Relaxed structures: Ti2CrN3

Shear strain was applied to Ti2CrN3 between [100] and [010]. The strain is the decrease of the right angle between them, in hundredths of a radian. Indices refer to the conventional cell of the ordered crystal (Immm). On the cubic axes of the simpler crystal in which Ti and Cr aren't told apart, [010] is of the type <100> and [100] is of the type <110>. Only the atoms relaxed in the strained cells.

Ti2CrN3 (Immm), +1.5% shear strain between [100] and [010], spin-polarized, relaxed in PBE (VASP):
{"group": "C2/m", "cell": {"a": 5.131, "b": 8.891, "c": 2.987, "beta": 124.73}, "sites": [["Cr", "2a", 0, 0, 0], ["N", "2d", 0, 0.5, 0.5], ["N", "4h", 0, 0.1643, 0.5], ["Ti", "4g", 0, 0.3388, 0]]}

Ti2CrN3 (Immm), +3% shear strain between [100] and [010], spin-polarized, relaxed in PBE (VASP):
{"group": "C2/m", "cell": {"a": 5.095, "b": 8.891, "c": 2.987, "beta": 124.16}, "sites": [["Cr", "2a", 0, 0, 0], ["N", "2d", 0, 0.5, 0.5], ["N", "4h", 0, 0.1643, 0.5], ["Ti", "4g", 0, 0.3388, 0]]}

Ti2CrN3 (Immm), +4.5% shear strain between [100] and [010], spin-polarized, relaxed in PBE (VASP):
{"group": "C2/m", "cell": {"a": 5.058, "b": 8.891, "c": 2.987, "beta": 123.58}, "sites": [["Cr", "2a", 0, 0, 0], ["N", "2d", 0, 0.5, 0.5], ["N", "4h", 0, 0.1643, 0.5], ["Ti", "4g", 0, 0.3388, 0]]}
